Trigonal RbZnSbI6 from first principles

RbZnSbI6 was modelled from RbMgSbBr6 (P312) by replacing Br by I, then replacing Mg by Zn.

The geometry is from r2SCAN (our DFT code, 500 eV cutoff) under symmetry constraints. Single-point runs followed with the hybrid HSE06 (VASP). Values from PBEsol (our DFT code) and the machine-learned potential MACE-MPA-0 follow a separate relaxation.

Computing times, on virtual CPUs of a shared AMD EPYC server
Method | k-points | One run
r2SCAN (our DFT code) | 4×4×3 | 63 s on 1 CPU
PBEsol (our DFT code) | 4×4×3 | 38 s on 1 CPU
SCAN (VASP) | 4×4×3 | not given
SCAN+rVV10 (VASP) | 4×4×3 | not given
HSE06 (VASP) | 2×2×2 | not given
RS-DDH (VASP) | 2×2×2 | not given
HSE06+BSE (VASP) | 4×4×3 | not given
MACE-MPA-0 | n/a | under 1 s on 1 CPU
One run is the wall time to compute the 9-atom cell from scratch, at fixed geometry with those k-points, plus any analysis of its bands, orbitals and charges, which differs between methods. One run of RS-DDH (VASP) leaves out the run for its permittivity. The time of a method with +BSE in its name includes its semilocal bands and screening, but not the run whose gap it borrows.

Spin-orbit coupling is left out of the properties listed below, though the crystal holds I and Sb. The formation energy's elemental references include the I2 molecule.

The crystal is trigonal, P312 (No. 149), with a = 7.598 Å, c = 8.191 Å. Its sites are Zn 1d (1/3, 2/3, 1/2); I 6l (0.0178, 0.3744, 0.294); Rb 1a (0, 0, 0); Sb 1f (2/3, 1/3, 1/2). Rb has 6 I at 3.68 Å; Zn has 6 I at 2.86 Å; Sb has 6 I at 3.04 Å.

Property | r2SCAN | HSE06 | PBEsol | MACE-MPA-0
Band gap (eV) | 2.57 | 3.02 | 2.29 | n/a
Formation energy (eV/atom) | −0.884 | n/a | −0.822 | −0.805
Volume per atom (Å³) | 45.50 | n/a | 43.90 | 47.67
Bulk modulus (GPa) | n/a | n/a | 11 | 9
Harmonic-mean electron mass (m_e) | 1.406 | n/a | n/a | n/a
Mean electronic permittivity | 4.35 | n/a | 4.80 | n/a
Shear modulus (GPa) | n/a | n/a | 4 | 3
Debye temperature from elasticity (K) | n/a | n/a | 92 | 79
Highest TO phonon at Γ (cm⁻¹) | 155 | n/a | 159 | 160

In r2SCAN the valence edge is mainly I p; the conduction edge is mainly Sb p and I p. Excitons were added by the Bethe-Salpeter equation (HSE06+BSE, in VASP), on r2SCAN bands moved rigidly to the gap of HSE06. In tests, such excitons' binding energies lay 10 to 90% above those of published calculations. The ions are held still. In a polar crystal their screening weakens the real binding, at times severalfold if it is well under 1 eV. HSE06's gap is often 1 to 3 eV too narrow in a wide-gap crystal, and about 1 eV in a thin film, which puts the excitons too low by as much, and an index up to 15% too high. In HSE06+BSE, the lowest direct exciton's binding energy is 0.66 eV and the lowest bright exciton's energy is 2.41 eV. The binding energy counts from the smallest direct gap, and that exciton is bright.

At 0 K, r2SCAN finds a vibration that is very soft or unstable.